Relaxed structures: ThSe2Cl2

In ThSe2Cl2, a fraction x of the Th atoms was replaced by La. Every composition used one cell of 10 atoms with 2 of these sites, and the atoms and the lattice relaxed.

ThSe2Cl2 (C2/m), relaxed in rev-vdW-DF2 (VASP):
{"group": "C2/m", "cell": {"a": 6.902, "b": 13.331, "c": 6.757, "beta": 110.66}, "sites": [["Cl", "8j", 0.2247, 0.2122, 0.7467], ["Se", "4i", 0.1487, 0, 0.355], ["Se", "4i", 0.1537, 0.5, 0.876], ["Th", "4g", 0, 0.1477, 0]]}

ThSe2Cl2 (C2/m), relaxed in optPBE-vdW (VASP):
{"group": "C2/m", "cell": {"a": 7.023, "b": 13.441, "c": 6.949, "beta": 111.29}, "sites": [["Cl", "8j", 0.2218, 0.213, 0.7513], ["Se", "4i", 0.1491, 0, 0.3489], ["Se", "4i", 0.1565, 0.5, 0.8746], ["Th", "4g", 0, 0.1478, 0]]}

LaThSe4Cl4 (C2), relaxed in rVV10 (our DFT code):
{"group": "C2", "cell": {"a": 6.881, "b": 14.323, "c": 6.672, "beta": 115.73}, "sites": [["Cl", "4c", 0.2212, 0.7976, 0.7475], ["Cl", "4c", 0.2292, 0.2093, 0.7422], ["La", "2a", 0, 0.1536, 0], ["Se", "4c", 0.1459, 0.4962, 0.8531], ["Se", "4c", 0.1603, 0.9965, 0.3654], ["Th", "2a", 0, 0.8473, 0]]}

LaThSe4Cl4 (C2), relaxed in rev-vdW-DF2 (VASP):
{"group": "C2", "cell": {"a": 6.825, "b": 14.186, "c": 6.68, "beta": 116.09}, "sites": [["Cl", "4c", 0.2207, 0.7983, 0.7502], ["Cl", "4c", 0.2286, 0.2087, 0.7446], ["La", "2a", 0, 0.1534, 0], ["Se", "4c", 0.1465, 0.4961, 0.8528], ["Se", "4c", 0.1576, 0.9965, 0.3609], ["Th", "2a", 0, 0.8473, 0]]}

LaThSe4Cl4 (C2), relaxed in optPBE-vdW (VASP):
{"group": "C2", "cell": {"a": 6.983, "b": 14.244, "c": 6.894, "beta": 116.55}, "sites": [["Cl", "4c", 0.2143, 0.7967, 0.7533], ["Cl", "4c", 0.2238, 0.2103, 0.7483], ["La", "2a", 0, 0.1544, 0], ["Se", "4c", 0.1503, 0.496, 0.8525], ["Se", "4c", 0.1565, 0.9964, 0.3534], ["Th", "2a", 0, 0.8467, 0]]}

LaThSe4Cl4 (C2), relaxed in HSE06+D3(BJ) (our DFT code):
{"group": "C2", "cell": {"a": 6.705, "b": 14.158, "c": 6.535, "beta": 116.41}, "sites": [["Cl", "4c", 0.2247, 0.7997, 0.7498], ["Cl", "4c", 0.2323, 0.2074, 0.7436], ["La", "2a", 0, 0.1523, 0], ["Se", "4c", 0.1428, 0.4961, 0.8479], ["Se", "4c", 0.162, 0.9965, 0.366], ["Th", "2a", 0, 0.8483, 0]]}

LaSe2Cl2 (C2/m), unstable to distortion according to a learned potential, relaxed in rVV10 (our DFT code):
{"group": "C2/m", "cell": {"a": 6.891, "b": 14.758, "c": 6.702, "beta": 118.52}, "sites": [["Cl", "8j", 0.2255, 0.1995, 0.7482], ["La", "4g", 0, 0.1593, 0], ["Se", "4i", 0.1274, 0.5, 0.8272], ["Se", "4i", 0.1832, 0, 0.3798]]}

LaSe2Cl2 (C2/m), unstable to distortion according to a learned potential, relaxed in optPBE-vdW (VASP):
{"group": "C2/m", "cell": {"a": 7.025, "b": 14.604, "c": 6.971, "beta": 119.66}, "sites": [["Cl", "8j", 0.042, 0.3006, 0.7568], ["La", "4g", 0, 0.1601, 0], ["Se", "4i", 0.1859, 0, 0.37], ["Se", "4i", 0.1923, 0, 0.8166]]}

LaSe2Cl2 (C2/m), unstable to distortion according to a learned potential, relaxed in HSE06+D3(BJ) (our DFT code):
{"group": "C2/m", "cell": {"a": 6.753, "b": 14.482, "c": 6.619, "beta": 119.33}, "sites": [["Cl", "8j", 0.2259, 0.1982, 0.7509], ["La", "4g", 0, 0.1579, 0], ["Se", "4i", 0.1196, 0.5, 0.8169], ["Se", "4i", 0.1906, 0, 0.3839]]}
